Computed properties of Ru7Rh5 (P-6m2)

The starting structure is that of Ru (P6_3/mmc), with 5/12 of the Ru replaced by Rh in one ordered arrangement.

How was it computed?
PBEsol: plane-wave DFT (VASP), gave the structure
PET-OMat-S: machine-learned potential, relaxed for itself
r2SCAN-L: meta-GGA DFT (VASP), relaxed for itself

Computing times, on virtual CPUs of a shared Intel Xeon server
Method | k-points | One run
PBEsol (VASP) | 14×14×1 | not given
r2SCAN (GPAW) | 14×14×1 | 7 min on 8 CPUs
r2SCAN-L (VASP) | 14×14×1 | not given
PET-OMat-S | n/a | under 1 s on 1 CPU
One run is the wall time to compute the 12-atom cell from scratch, at fixed geometry with those k-points, plus any analysis of its bands, orbitals and charges, which differs between methods.

r2SCAN-L is an orbital-free form of r2SCAN, which takes the density's Laplacian in place of the kinetic energy density. The density of states is a broadened average over interpolated bands, and can be 20% or more from the value at the Fermi level itself.

Where are the atoms?
The crystal is hexagonal, P-6m2 (No. 187), with a = 2.692 Å, c = 25.605 Å. Its sites are Ru 1c (1/3, 2/3, 0), 2h (1/3, 2/3, 0.1677), 2i (2/3, 1/3, 0.2497), 2h (1/3, 2/3, 0.3315); Rh 2i (2/3, 1/3, 0.0831), 2i (2/3, 1/3, 0.4149), 1d (1/3, 2/3, 1/2).

What is known of its stability?
At 0 K, PET-OMat-S finds no imaginary vibration at the zone centre.

What does the calculation predict?
Formation energy (eV/atom): PBEsol gives 0.001, PET-OMat-S gives 0.004, r2SCAN-L gives 0.004
Bulk modulus (GPa): PET-OMat-S gives 274
Density of states within 0.4 eV of E_F (states/eV per atom): PBEsol gives 1.03, r2SCAN-L gives 1.12